Relaxed structures from a DFT study of As on O's site in Y2O3 (Ia-3)

They can include metastable forms and reference structures, such as a clean host or a free molecule. Learned potentials proposed many of the starting structures, and made any amorphous part.

A periodic cell (AsO47Y32, net moment 1 μB), relaxed in HSE06:
80
Lattice="0 0 -10.6087 0 10.6087 0 10.6087 0 0" pbc="T T T"
Y 7.902 2.28 -10.555
Y 2.674 3.02 -10.568
Y 7.943 7.613 -10.599
Y 10.602 10.575 -10.572
Y 10.605 5.376 -10.537
O 3.826 1.376 -9.58
O 1.486 6.719 -9.566
O 9.132 9.203 -9.582
O 6.783 3.915 -9.525
O 4.277 9.081 -9.273
O 9.569 1.489 -9.234
O 1.021 3.814 -9.235
O 6.365 6.763 -9.22
O 6.656 1.018 -9.148
O 3.945 4.257 -9.118
O 9.225 6.361 -9.073
O 1.392 9.533 -9.125
Y 5.337 2.648 -8.314
Y 0.006 7.933 -8.295
Y 2.35 5.353 -7.99
Y 3.04 10.566 -7.991
Y 8.238 10.562 -8.002
Y 7.642 5.27 -7.921
Y 0.031 2.611 -7.576
Y 5.313 7.927 -7.624
O 1.434 0.978 -6.892
O 3.954 6.347 -6.783
O 6.663 9.518 -6.794
O 4.366 1.419 -6.749
O 6.384 3.773 -6.654
O 9.275 4.222 -6.719
O 1.057 6.799 -6.655
O 9.49 9.032 -6.738
O 9.009 1.278 -6.479
O 1.654 3.979 -6.503
O 6.811 6.653 -6.359
O 3.825 9.2 -6.361
Y 2.864 2.43 -5.507
Y 10.564 10.449 -5.484
Y 8.021 2.921 -5.263
Y 5.36 5.304 -5.287
Y 2.678 7.601 -5.299
Y 7.945 8.247 -5.299
Y 5.313 10.564 -5.301
Y 0.098 5.207 -5.247
As 0.493 2.185 -4.293
O 3.889 3.942 -4.287
O 9.155 6.651 -4.266
O 1.491 9.278 -4.279
O 6.783 1.35 -4.244
O 3.868 1.07 -3.876
O 4.277 6.782 -3.915
O 6.359 9.093 -3.918
O 9.228 9.517 -3.865
O 6.704 4.24 -3.795
O 1.411 6.361 -3.798
O 9.51 3.857 -3.744
Y 5.312 2.642 -3.006
Y 0.003 7.952 -3.01
Y 2.297 0.023 -2.65
Y 7.652 10.605 -2.66
Y 2.997 5.269 -2.65
Y 8.285 5.339 -2.627
Y 5.298 7.952 -2.307
Y 10.519 2.761 -1.864
O 6.667 6.367 -1.482
O 3.896 9.585 -1.539
O 9.176 1.027 -1.378
O 6.335 1.48 -1.389
O 4.266 3.804 -1.381
O 1.393 4.354 -1.364
O 9.556 6.835 -1.366
O 1.05 9.137 -1.4
O 1.484 1.393 -1.018
O 3.814 6.677 -1.045
O 6.789 9.229 -1.049
O 9.015 4.021 -0.889
Y 5.319 5.302 0.001
Y 2.646 8.3 -0.028
Y 5.289 10.607 -0.038

A periodic cell (AsO47Y32, charge -1), relaxed in HSE06:
80
Lattice="0 0 -10.6087 0 10.6087 0 10.6087 0 0" pbc="T T T"
Y 7.906 2.29 -10.564
Y 2.643 3.015 -10.576
Y 5.299 5.306 -10.604
Y 7.933 7.622 -10.592
Y 0 10.601 -10.591
Y 10.588 5.374 -10.547
O 3.831 1.376 -9.597
O 1.48 6.715 -9.58
O 9.129 9.214 -9.59
O 6.772 3.918 -9.525
O 4.286 9.069 -9.287
O 6.66 1.021 -9.153
O 9.556 1.497 -9.236
O 1.007 3.828 -9.233
O 6.36 6.756 -9.212
O 1.398 9.52 -9.152
O 3.931 4.251 -9.114
O 9.216 6.365 -9.071
Y 5.337 2.644 -8.321
Y 0.009 7.934 -8.303
Y 2.325 5.348 -7.987
Y 3.054 10.556 -8.014
Y 8.254 10.575 -8
Y 7.642 5.262 -7.913
Y 0.033 2.606 -7.578
Y 5.313 7.921 -7.622
O 1.43 0.969 -7.003
O 4.388 1.384 -6.772
O 3.952 6.334 -6.796
O 9.496 9.036 -6.758
O 6.674 9.513 -6.812
O 6.385 3.768 -6.655
O 9.277 4.219 -6.71
O 1.054 6.789 -6.664
O 9.034 1.289 -6.467
O 1.639 3.965 -6.498
O 6.813 6.651 -6.358
O 3.828 9.186 -6.366
Y 2.877 2.408 -5.525
Y 0.007 10.461 -5.495
Y 5.355 5.292 -5.291
Y 2.668 7.579 -5.307
Y 7.968 8.255 -5.313
Y 5.331 10.559 -5.307
Y 8.055 2.935 -5.223
Y 0.09 5.135 -5.186
O 3.89 3.93 -4.299
O 9.16 6.685 -4.271
O 1.501 9.219 -4.292
O 6.812 1.349 -4.243
As 0.702 2.005 -4.208
O 3.955 1.037 -3.874
O 4.274 6.773 -3.92
O 6.371 9.081 -3.925
O 9.237 9.523 -3.877
O 6.66 4.258 -3.784
O 1.41 6.339 -3.794
O 9.398 3.963 -3.734
Y 5.315 2.634 -3.01
Y 0.007 7.957 -3.024
Y 2.277 0.06 -2.703
Y 2.993 5.246 -2.66
Y 7.668 10.603 -2.669
Y 8.251 5.384 -2.633
Y 5.282 7.96 -2.314
Y 10.481 2.799 -1.951
O 6.629 6.393 -1.456
O 3.903 9.582 -1.537
O 9.167 1.047 -1.388
O 6.339 1.482 -1.391
O 4.255 3.794 -1.379
O 1.375 4.364 -1.368
O 9.543 6.859 -1.361
O 1.043 9.154 -1.417
O 3.794 6.669 -1.055
O 6.794 9.235 -1.057
O 1.461 1.412 -0.995
O 8.987 4.046 -0.89
Y 5.291 -0.001 -0.055
Y 2.637 8.307 -0.052

A periodic cell (AsO47Y32, charge +5), relaxed in DD-RSH-CAM:
80
Lattice="0 0 -10.6087 0 10.6087 0 10.6087 0 0" pbc="T T T"
Y 5.315 0.018 -10.555
Y 7.887 2.365 -10.573
Y 0.021 5.337 -10.537
Y 0.058 0.096 -10.365
Y 2.848 8.2 -10.444
O 3.803 1.383 -9.596
O 6.827 3.93 -9.577
O 1.51 6.704 -9.558
O 9.178 9.293 -9.557
O 9.535 1.55 -9.257
O 1.079 3.81 -9.241
O 6.383 6.799 -9.24
O 4.308 9.121 -9.195
O 1.443 9.56 -9.175
O 6.688 1.072 -9.144
O 3.95 4.27 -9.148
O 9.241 6.384 -9.13
Y 5.339 2.704 -8.336
Y 0.007 7.911 -8.328
Y 3.068 0.009 -7.975
Y 8.245 0.01 -7.976
Y 2.35 5.318 -7.971
Y 7.634 5.313 -7.968
Y 0.011 2.711 -7.616
Y 5.334 7.926 -7.614
O 4.332 1.498 -6.762
O 9.243 4.241 -6.799
O 3.95 6.358 -6.791
O 6.69 9.556 -6.795
O 1.458 1.083 -6.737
O 6.38 3.826 -6.7
O 1.075 6.818 -6.701
O 9.534 9.064 -6.7
O 9.197 1.319 -6.361
O 1.515 3.935 -6.384
O 6.824 6.698 -6.366
O 3.815 9.242 -6.366
Y 0.083 10.461 -5.644
Y 2.891 2.451 -5.527
Y 0.027 5.304 -5.385
Y 7.883 8.255 -5.362
Y 5.31 10.599 -5.383
Y 7.972 2.977 -5.326
Y 5.358 5.327 -5.322
Y 2.711 7.594 -5.336
O 6.713 1.386 -4.281
O 3.881 3.957 -4.298
O 9.138 6.726 -4.264
O 1.458 9.302 -4.219
O 3.792 1.14 -3.912
O 9.672 3.794 -3.946
O 1.425 6.314 -3.861
O 4.287 6.8 -3.924
O 6.337 9.124 -3.945
O 6.748 4.253 -3.841
O 9.255 9.694 -3.663
Y 0.022 7.716 -3.056
Y 5.316 2.73 -3.03
As 10.336 0.121 -2.784
Y 7.314 0 -2.657
Y 3.068 5.326 -2.669
Y 8.286 5.317 -2.663
Y 2.546 10.59 -2.648
Y 5.328 7.892 -2.296
Y 0.044 2.966 -2.215
O 9.262 0.91 -1.673
O 0.454 9.572 -1.72
O 1.423 4.376 -1.457
O 6.74 6.361 -1.494
O 6.336 1.496 -1.383
O 4.287 3.846 -1.411
O 9.626 6.771 -1.388
O 3.842 9.494 -1.429
O 1.474 1.435 -1.259
O 9.15 3.897 -1.052
O 3.871 6.687 -1.034
O 6.72 9.23 -1.042
Y 2.716 3.047 -0.011
Y 5.351 5.311 -0.005
Y 7.973 7.641 -0.004

A periodic cell (AsO47Y32, charge +4, net moment 1 μB), relaxed in DD-RSH-CAM:
80
Lattice="0 0 -10.6087 0 10.6087 0 10.6087 0 0" pbc="T T T"
Y 7.904 2.359 -10.575
Y 2.719 8.248 -10.562
Y 5.313 10.606 -10.562
Y 0.017 5.363 -10.534
Y 0.103 10.576 -10.475
O 3.805 1.389 -9.605
O 6.821 3.928 -9.578
O 9.169 9.255 -9.596
O 1.502 6.702 -9.541
O 9.572 1.497 -9.309
O 1.071 3.824 -9.243
O 6.367 6.791 -9.234
O 4.268 9.14 -9.218
O 6.696 1.081 -9.147
O 3.938 4.265 -9.144
O 9.229 6.366 -9.118
O 1.391 9.59 -9.049
Y 5.336 2.698 -8.341
Y 0.003 7.907 -8.328
Y 3.061 0.007 -7.988
Y 2.34 5.325 -7.967
Y 7.62 5.311 -7.963
Y 8.255 10.607 -8.021
Y 0.007 2.706 -7.637
Y 5.304 7.943 -7.639
O 4.324 1.509 -6.754
O 9.235 4.243 -6.791
O 3.94 6.363 -6.786
O 6.673 9.563 -6.813
O 1.456 1.113 -6.743
O 6.376 3.824 -6.698
O 1.068 6.826 -6.691
O 9.503 9.051 -6.732
O 9.185 1.316 -6.402
O 1.499 3.947 -6.374
O 6.811 6.7 -6.367
O 3.803 9.244 -6.366
Y 0.087 10.448 -5.716
Y 2.869 2.437 -5.505
Y 0.012 5.341 -5.362
Y 7.884 8.255 -5.365
Y 5.288 10.6 -5.377
Y 7.971 2.978 -5.323
Y 5.349 5.33 -5.32
Y 2.697 7.605 -5.333
O 6.696 1.391 -4.285
O 3.869 3.964 -4.294
O 1.425 9.314 -4.253
O 9.156 6.771 -4.236
O 6.34 9.125 -3.954
O 3.756 1.126 -3.898
O 9.654 3.838 -3.934
O 4.283 6.81 -3.93
O 6.737 4.255 -3.844
O 1.418 6.351 -3.835
O 9.238 9.725 -3.705
Y 5.292 2.72 -3.027
As 10.294 0.26 -2.927
Y 0.099 7.808 -2.942
Y 7.303 0.002 -2.66
Y 3.064 5.347 -2.665
Y 8.287 5.354 -2.673
Y 2.485 10.502 -2.579
Y 5.332 7.904 -2.295
Y 0.033 3.008 -2.208
O 9.242 0.949 -1.72
O 6.718 6.351 -1.489
O 3.987 9.542 -1.472
O 6.345 1.505 -1.385
O 4.27 3.849 -1.408
O 1.423 4.395 -1.45
O 9.582 6.772 -1.375
O 1.441 1.437 -1.259
O 1.128 9.067 -1.315
O 9.145 3.92 -1.042
O 3.86 6.699 -1.047
O 6.766 9.227 -1.04
Y 2.701 3.042 -0.009
Y 5.327 5.319 -0.004
Y 7.963 7.62 -0.002

A periodic cell (AsO47Y32, charge +3), relaxed in DD-RSH-CAM:
80
Lattice="0 0 -10.6087 0 10.6087 0 10.6087 0 0" pbc="T T T"
Y 5.32 0.005 -10.568
Y 0.029 5.358 -10.554
Y 0.117 10.505 -10.552
Y 2.779 8.196 -10.522
O 3.813 1.391 -9.596
O 6.838 3.918 -9.58
O 9.177 9.23 -9.609
O 1.519 6.673 -9.513
O 9.6 1.464 -9.341
O 6.716 1.083 -9.157
O 1.074 3.821 -9.241
O 6.363 6.786 -9.23
O 4.309 9.167 -9.19
O 3.946 4.256 -9.145
O 9.239 6.362 -9.118
O 1.4 9.579 -9.062
Y 5.345 2.69 -8.343
Y 0.019 7.914 -8.322
Y 3.041 0.01 -7.988
Y 8.283 0.001 -8.04
Y 2.344 5.307 -7.952
Y 7.624 5.314 -7.963
Y 0.001 2.696 -7.649
Y 5.318 7.953 -7.622
O 9.236 4.254 -6.792
O 3.942 6.368 -6.784
O 6.681 9.579 -6.814
O 1.434 1.114 -6.728
O 4.304 1.521 -6.748
O 6.372 3.833 -6.699
O 1.071 6.819 -6.685
O 9.518 9.07 -6.739
O 9.157 1.351 -6.435
O 1.488 3.942 -6.363
O 6.821 6.711 -6.357
O 3.799 9.247 -6.366
Y 0.032 10.497 -5.638
Y 2.837 2.418 -5.481
Y 5.276 10.607 -5.378
Y 7.965 2.99 -5.324
Y 5.347 5.339 -5.316
Y 0.006 5.358 -5.346
Y 2.682 7.615 -5.325
Y 7.906 8.296 -5.348
O 6.665 1.415 -4.303
O 3.852 3.968 -4.295
O 1.424 9.296 -4.252
O 9.158 6.789 -4.23
O 6.311 9.134 -3.962
O 3.744 1.112 -3.884
O 9.634 3.861 -3.939
O 4.276 6.812 -3.928
O 9.141 9.819 -3.863
O 6.728 4.267 -3.838
O 1.411 6.365 -3.824
Y 5.271 2.72 -3.032
Y 0.115 7.865 -2.907
As 10.257 0.183 -2.837
Y 7.291 0.032 -2.684
Y 3.049 5.352 -2.658
Y 8.305 5.367 -2.677
Y 2.454 10.463 -2.556
Y 5.342 7.909 -2.299
Y -0.001 2.951 -2.238
O 9.141 1.122 -1.779
O 1.416 4.357 -1.463
O 6.728 6.351 -1.489
O 4.033 9.55 -1.476
O 6.312 1.518 -1.391
O 4.258 3.842 -1.407
O 9.581 6.79 -1.368
O 1.308 8.89 -1.27
O 1.442 1.396 -1.213
O 9.149 3.945 -1.042
O 3.897 6.672 -1.046
O 6.794 9.236 -1.049
Y 7.934 2.341 -0.002
Y 2.686 3.024 -0.014
Y 5.345 5.295 -0.011
Y 7.965 7.615 -0.003

A periodic cell (AsO47Y32, charge +2, net moment 1 μB), relaxed in DD-RSH-CAM:
80
Lattice="0 0 -10.6087 0 10.6087 0 10.6087 0 0" pbc="T T T"
Y 7.909 2.263 -10.552
Y 2.697 3.009 -10.601
Y 0.01 5.346 -10.56
Y 7.953 7.607 -10.606
Y 2.671 8.285 -10.596
Y 10.603 10.54 -10.562
O 3.819 1.372 -9.569
O 6.791 3.908 -9.551
O 1.474 6.717 -9.583
O 9.125 9.205 -9.557
O 1.047 3.801 -9.268
O 9.583 1.463 -9.196
O 3.951 4.255 -9.168
O 6.365 6.775 -9.237
O 4.26 9.119 -9.227
O 6.684 1.02 -9.126
O 9.227 6.348 -9.107
O 1.384 9.562 -9.084
Y 5.318 2.651 -8.355
Y -0.001 7.928 -8.326
Y 7.618 5.298 -7.964
Y 2.398 5.366 -8.037
Y 3.023 10.581 -7.959
Y 8.27 10.57 -7.975
Y 0.046 2.658 -7.597
Y 5.324 7.953 -7.623
O 3.957 6.38 -6.785
O 6.683 9.538 -6.764
O 4.349 1.46 -6.74
O 6.322 3.809 -6.698
O 9.241 4.228 -6.743
O 1.068 6.831 -6.688
O 9.505 9.029 -6.717
O 1.432 1.043 -6.646
O 1.698 4.02 -6.55
O 9.091 1.304 -6.361
O 6.805 6.667 -6.366
O 3.825 9.222 -6.356
Y 2.896 2.456 -5.513
Y 7.829 2.946 -5.378
Y 0.099 5.353 -5.399
Y 10.559 10.351 -5.435
Y 5.334 5.345 -5.295
Y 2.697 7.611 -5.304
Y 7.92 8.242 -5.285
Y 5.298 10.561 -5.298
As 0.17 2.459 -4.561
O 6.737 1.361 -4.259
O 3.89 3.958 -4.268
O 9.157 6.592 -4.259
O 1.491 9.275 -4.234
O 3.784 1.108 -3.872
O 4.271 6.797 -3.913
O 6.352 9.11 -3.909
O 9.612 3.61 -3.805
O 6.753 4.225 -3.84
O 1.401 6.347 -3.845
O 9.232 9.49 -3.844
Y 5.299 2.646 -2.995
Y 0.008 7.915 -2.981
Y 7.621 10.595 -2.652
Y 3.006 5.301 -2.647
Y 8.286 5.318 -2.612
Y 2.373 10.527 -2.584
Y 5.321 7.939 -2.296
Y 10.544 2.67 -1.872
O 6.708 6.34 -1.508
O 3.931 9.553 -1.496
O 9.194 1.004 -1.38
O 6.34 1.465 -1.387
O 4.267 3.823 -1.401
O 1.386 4.285 -1.429
O 9.553 6.785 -1.38
O 1.074 9.093 -1.365
O 1.499 1.349 -1.086
O 6.792 9.216 -1.05
O 9.071 3.952 -0.956
O 3.837 6.683 -1.042
Y 5.329 5.297 -0.017
Y 5.313 10.593 -0.001

A periodic cell (AsO47Y32, charge +1), relaxed in DD-RSH-CAM:
80
Lattice="0 0 -10.6087 0 10.6087 0 10.6087 0 0" pbc="T T T"
Y 7.916 2.268 -10.556
Y 2.699 3.017 -10.575
Y 2.662 8.291 -10.603
Y 10.604 10.549 -10.567
Y 0.011 5.355 -10.54
O 3.819 1.375 -9.553
O 1.479 6.723 -9.566
O 9.147 9.182 -9.585
O 6.792 3.907 -9.535
O 6.661 1.022 -9.152
O 9.589 1.467 -9.242
O 1.042 3.803 -9.246
O 6.367 6.769 -9.229
O 4.256 9.114 -9.232
O 3.96 4.257 -9.147
O 9.228 6.353 -9.09
O 1.388 9.557 -9.09
Y 5.331 2.647 -8.324
Y 0.003 7.934 -8.302
Y 2.385 5.36 -8.016
Y 8.227 10.539 -8.018
Y 7.629 5.284 -7.942
Y 3.015 10.586 -7.946
Y 0.018 2.628 -7.575
Y 5.311 7.939 -7.62
O 3.955 6.37 -6.77
O 6.66 9.514 -6.774
O 1.418 1.026 -6.681
O 4.335 1.459 -6.726
O 6.366 3.79 -6.673
O 9.258 4.235 -6.734
O 1.073 6.811 -6.67
O 9.492 9.033 -6.716
O 8.955 1.265 -6.528
O 1.693 4.004 -6.543
O 6.804 6.66 -6.363
O 3.823 9.219 -6.351
Y 2.859 2.464 -5.474
Y 10.481 10.453 -5.441
Y 7.942 2.906 -5.347
Y 0.118 5.297 -5.344
Y 5.358 5.322 -5.284
Y 2.685 7.619 -5.296
Y 7.923 8.241 -5.289
Y 5.304 10.571 -5.299
As 0.209 2.453 -4.461
O 3.907 3.955 -4.266
O 9.161 6.611 -4.261
O 1.458 9.311 -4.255
O 6.76 1.352 -4.247
O 3.816 1.095 -3.864
O 4.274 6.791 -3.908
O 6.346 9.107 -3.908
O 9.635 3.72 -3.755
O 6.76 4.22 -3.822
O 1.412 6.368 -3.823
O 9.207 9.498 -3.846
Y 5.318 2.647 -3.001
Y 0.003 7.939 -3.001
Y 3.007 5.291 -2.642
Y 8.31 5.311 -2.618
Y 2.351 10.557 -2.603
Y 7.626 10.598 -2.645
Y 5.317 7.939 -2.295
Y 10.569 2.7 -1.851
O 6.707 6.34 -1.503
O 3.915 9.558 -1.509
O 9.193 1.012 -1.385
O 6.338 1.466 -1.388
O 4.275 3.818 -1.392
O 1.407 4.318 -1.379
O 9.562 6.796 -1.379
O 1.073 9.104 -1.38
O 1.512 1.358 -1.057
O 3.838 6.681 -1.035
O 6.783 9.215 -1.039
O 9.066 3.972 -0.926
Y 5.336 5.294 -0.01
Y 7.958 7.597 0.001
Y 5.292 10.602 -0.011

A periodic cell (AsO47Y32, net moment 1 μB), relaxed in DD-RSH-CAM:
80
Lattice="0 0 -10.6087 0 10.6087 0 10.6087 0 0" pbc="T T T"
Y 7.901 2.277 -10.554
Y 2.676 3.024 -10.567
Y 7.943 7.609 -10.599
Y 10.601 10.573 -10.571
Y 10.605 5.376 -10.535
O 3.834 1.38 -9.578
O 1.479 6.722 -9.564
O 9.138 9.198 -9.58
O 6.775 3.911 -9.524
O 4.275 9.088 -9.268
O 6.66 1.021 -9.154
O 9.566 1.481 -9.231
O 1.025 3.821 -9.232
O 6.366 6.757 -9.217
O 3.942 4.256 -9.125
O 9.22 6.364 -9.08
O 1.396 9.53 -9.131
Y 5.337 2.647 -8.318
Y 0.005 7.932 -8.299
Y 2.347 5.353 -7.991
Y 3.044 10.567 -7.991
Y 8.241 10.561 -8.004
Y 7.636 5.271 -7.922
Y 0.032 2.61 -7.573
Y 5.312 7.927 -7.62
O 1.438 0.979 -6.89
O 4.363 1.415 -6.753
O 3.95 6.349 -6.776
O 6.667 9.515 -6.789
O 6.384 3.781 -6.659
O 9.271 4.22 -6.716
O 1.062 6.794 -6.66
O 9.489 9.04 -6.742
O 9.013 1.28 -6.487
O 1.651 3.978 -6.51
O 6.804 6.658 -6.361
O 3.831 9.196 -6.363
Y 2.863 2.427 -5.507
Y 10.563 10.449 -5.484
Y 8.021 2.925 -5.265
Y 0.097 5.209 -5.251
Y 5.361 5.305 -5.286
Y 2.679 7.596 -5.298
Y 7.944 8.251 -5.301
Y 5.314 10.564 -5.303
As 0.487 2.19 -4.288
O 3.897 3.937 -4.288
O 9.16 6.655 -4.262
O 1.483 9.273 -4.275
O 6.777 1.354 -4.244
O 3.865 1.071 -3.882
O 4.275 6.776 -3.91
O 6.36 9.1 -3.914
O 9.224 9.512 -3.873
O 6.709 4.239 -3.802
O 1.414 6.362 -3.806
O 9.507 3.868 -3.742
Y 5.313 2.642 -3.01
Y 0.003 7.951 -3.013
Y 7.649 10.606 -2.66
Y 2.297 0.017 -2.646
Y 3 5.268 -2.65
Y 8.288 5.34 -2.625
Y 5.299 7.951 -2.303
Y 10.52 2.76 -1.853
O 6.67 6.369 -1.476
O 3.893 9.582 -1.529
O 9.171 1.029 -1.368
O 6.336 1.472 -1.393
O 4.264 3.811 -1.386
O 1.397 4.351 -1.354
O 9.553 6.828 -1.369
O 1.054 9.141 -1.402
O 6.784 9.225 -1.052
O 1.479 1.394 -1.015
O 3.82 6.68 -1.047
O 9.021 4.018 -0.89
Y 5.318 5.303 0
Y 2.648 8.301 -0.026
Y 5.291 10.605 -0.037

A periodic cell (AsO47Y32, charge -1), relaxed in DD-RSH-CAM:
80
Lattice="0 0 -10.6087 0 10.6087 0 10.6087 0 0" pbc="T T T"
Y 7.905 2.287 -10.561
Y 2.646 3.018 -10.573
Y 5.297 5.306 -10.606
Y 7.935 7.617 -10.593
Y 0.002 10.6 -10.587
Y 10.591 5.374 -10.545
O 3.842 1.379 -9.596
O 1.476 6.715 -9.578
O 9.134 9.209 -9.588
O 6.765 3.917 -9.525
O 4.28 9.077 -9.281
O 6.665 1.024 -9.156
O 9.552 1.487 -9.234
O 1.013 3.833 -9.23
O 6.36 6.752 -9.211
O 1.4 9.516 -9.157
O 3.929 4.252 -9.123
O 9.214 6.366 -9.077
Y 5.335 2.646 -8.326
Y 0.01 7.931 -8.309
Y 2.323 5.344 -7.985
Y 3.052 10.561 -8.014
Y 8.26 10.574 -8
Y 7.635 5.264 -7.914
Y 0.037 2.6 -7.578
Y 5.311 7.924 -7.617
O 1.433 0.968 -7.002
O 4.39 1.384 -6.777
O 3.95 6.34 -6.791
O 9.49 9.03 -6.764
O 6.676 9.512 -6.806
O 6.388 3.779 -6.662
O 9.275 4.212 -6.709
O 1.062 6.786 -6.671
O 9.04 1.286 -6.474
O 1.636 3.964 -6.5
O 6.806 6.655 -6.361
O 3.835 9.186 -6.368
Y 2.897 2.417 -5.538
Y 0 10.439 -5.507
Y 5.354 5.289 -5.292
Y 2.667 7.577 -5.308
Y 7.963 8.258 -5.31
Y 5.331 10.562 -5.306
Y 8.057 2.942 -5.223
Y 0.081 5.145 -5.192
O 3.898 3.93 -4.297
O 9.159 6.691 -4.264
O 1.494 9.213 -4.288
O 6.811 1.354 -4.24
As 0.697 1.999 -4.2
O 3.955 1.04 -3.879
O 4.271 6.768 -3.918
O 6.37 9.091 -3.922
O 9.23 9.514 -3.882
O 6.663 4.256 -3.792
O 1.411 6.336 -3.803
O 9.396 3.98 -3.738
Y 5.318 2.635 -3.014
Y 0.007 7.955 -3.03
Y 2.284 0.045 -2.696
Y 2.994 5.253 -2.658
Y 7.662 10.606 -2.669
Y 8.254 5.383 -2.631
Y 5.281 7.961 -2.312
Y 10.478 2.803 -1.929
O 6.631 6.397 -1.451
O 3.902 9.579 -1.526
O 9.162 1.049 -1.375
O 6.34 1.477 -1.392
O 4.25 3.803 -1.386
O 1.379 4.36 -1.358
O 9.541 6.852 -1.363
O 1.047 9.158 -1.421
O 3.802 6.675 -1.056
O 6.789 9.231 -1.059
O 1.455 1.413 -0.991
O 8.993 4.042 -0.887
Y 5.294 10.606 -0.051
Y 2.636 8.31 -0.05

A periodic cell (AsO47Y32, charge +2, atomic moments summing to 0.7 μB), relaxed in r2SCAN:
80
Lattice="0 0 -10.6087 0 10.6087 0 10.6087 0 0" pbc="T T T"
Y 7.923 2.321 -10.604
Y 10.598 5.271 -10.567
Y 0.085 10.511 -10.573
Y 5.261 10.602 -10.569
Y 2.736 8.206 -10.54
O 3.797 1.38 -9.572
O 6.822 3.907 -9.579
O 9.137 9.214 -9.571
O 1.487 6.647 -9.541
O 9.574 1.461 -9.322
O 1.06 3.794 -9.252
O 6.341 6.782 -9.233
O 4.288 9.13 -9.197
O 6.681 1.05 -9.122
O 3.938 4.249 -9.128
O 9.22 6.335 -9.106
O 1.381 9.545 -9.075
Y 5.306 2.655 -8.302
Y 0 7.915 -8.298
Y 3.018 0.002 -7.985
Y 2.325 5.284 -7.961
Y 7.607 5.288 -7.972
Y 8.277 10.599 -7.998
Y 10.585 2.691 -7.681
Y 5.294 7.938 -7.627
O 1.413 1.113 -6.905
O 9.214 4.258 -6.811
O 3.927 6.344 -6.799
O 6.665 9.545 -6.824
O 4.26 1.494 -6.705
O 6.348 3.808 -6.69
O 1.048 6.795 -6.688
O 9.543 9.104 -6.638
O 9.136 1.369 -6.413
O 1.465 3.934 -6.37
O 6.81 6.671 -6.353
O 3.769 9.231 -6.342
Y 0.136 0.046 -5.577
Y 5.26 0.005 -5.366
Y 10.594 5.313 -5.355
Y 7.896 8.232 -5.375
Y 2.673 2.348 -5.347
Y 7.955 2.978 -5.316
Y 5.307 5.296 -5.316
Y 2.652 7.593 -5.331
O 6.696 1.409 -4.305
O 3.811 3.935 -4.287
O 1.332 9.176 -4.268
O 9.176 6.822 -4.194
O 1.055 1.531 -4.019
O 6.385 9.099 -3.958
O 9.563 3.859 -3.949
O 4.266 6.802 -3.939
O 3.894 1.022 -3.827
O 6.686 4.27 -3.825
O 1.431 6.25 -3.847
Y 5.248 2.696 -3.035
As 9.894 10.421 -2.862
Y 0.207 7.707 -2.835
Y 3.042 5.293 -2.651
Y 8.291 5.31 -2.657
Y 7.196 0.063 -2.631
Y 2.297 10.561 -2.65
Y 0.066 2.767 -2.365
Y 5.297 7.916 -2.304
O 9.107 1.004 -1.679
O 1.386 4.291 -1.505
O 6.695 6.338 -1.49
O 3.964 9.567 -1.51
O 4.25 3.808 -1.389
O 6.253 1.549 -1.347
O 9.568 6.726 -1.336
O 1.236 8.907 -1.276
O 1.452 1.364 -1.075
O 9.136 3.864 -1.078
O 3.854 6.653 -1.045
O 6.747 9.225 -1.011
Y 2.657 2.983 -0.009
Y 5.321 5.279 -0.007
Y 7.952 7.609 -0.004
